Hexagonal TiNb2V3Co6 from first principles

The starting structure is that of NbCo3 (P63mc), with the Co on one of its sites replaced by V, and the Nb on one of its sites replaced by Ti.

VASP relaxed the atoms and the lattice in PBE, with PBE PAW potentials (Ti_pv, V_pv, Co, Nb_pv), a 520 eV cutoff, Gaussian smearing of 0.1 eV and 7×7×2 k-points along the computed cell's own vectors. The spins are collinear and spin–orbit coupling is left out, so no moment has an orbital part. An atom's moment is the part within a sphere round it, so the atoms' moments needn't add up to the cell's. In a test, such moments on V to Ni lay typically 0.2 to 0.4 μB from measured ordered moments. In a test, a search of spin orders like the one below ended with antiparallel spins for three in four known antiferromagnets, and with parallel ones for seven in eight ferromagnets.

Computing times, on virtual CPUs of a shared Intel Xeon server
Method | k-points | Work | Runs | Total CPU time
PBE (VASP) | 7×7×2 | 1 cell of 24 atoms, relaxed | 5 | 10 h
A total includes any relaxation, mostly from another method's geometry, and further runs for band edges, spin states, other properties or references, whose cells and meshes can differ.

The PBE formation energy is against the pure elements, each relaxed by the same method, and has no fitted corrections. In a test on known compounds, such values lay typically 0.05 eV per atom from measured enthalpies, and over 0.18 in one case of ten. It doesn't show whether the crystal is stable against other compounds.

The crystal is hexagonal (P63mc). Its 24-atom cell in POSCAR format:
TiNb2V3Co6
1.0
4.7842 0 0
-2.3921 4.1433 0
0 0 15.8603
Ti V Co Nb
2 6 12 4
Direct
0 0 0.9103
0 0 0.4103
0.164 0.3279 0.2533
0.164 0.836 0.2533
0.836 0.6721 0.7533
0.836 0.164 0.7533
0.6721 0.836 0.2533
0.3279 0.164 0.7533
0.9958 0.4979 0.4984
0.3333 0.6667 0.8418
0.3333 0.6667 0.3798
0.5021 0.4979 0.4984
0.0042 0.5021 0.9984
0.6667 0.3333 0.3418
0.6667 0.3333 0.6243
0.5021 0.0042 0.4984
0.3333 0.6667 0.1243
0.4979 0.5021 0.9984
0.6667 0.3333 0.8798
0.4979 0.9958 0.9984
0.6667 0.3333 0.1498
0 0 0.0887
0.3333 0.6667 0.6498
0 0 0.5887

Spin moments in μB, in the same order of atoms:
PBE: −0.22 −0.22 0.01 0.01 0.01 0.01 0.01 0.01 0.91 1.32 0.94 0.91 0.91 1.32 0.24 0.91 0.24 0.91 0.94 0.91 −0.01 −0.10 −0.01 −0.10

Net spin moment of the 24-atom cell: PBE gives 9.48 μB
Formation energy: PBE gives −0.077 eV/atom
Volume: PBE gives 13.10 Å³ per atom

In PBE the state given has parallel spins, and no gap or one of under 0.1 eV. Its spins started with sizes of 2.5 μB on V and 2.5 μB on Co. The crystal was first relaxed from a start with parallel spins, and two other patterns of signs were then tried at that geometry. The first state is the one given. The nearest other had antiparallel spins that cancel, and lay 1 meV per atom of Co above it. So small a difference leaves the true order open. The relaxation kept the symmetry of the atoms and their starting spins. Any distortions of under 0.02 Å were then averaged out.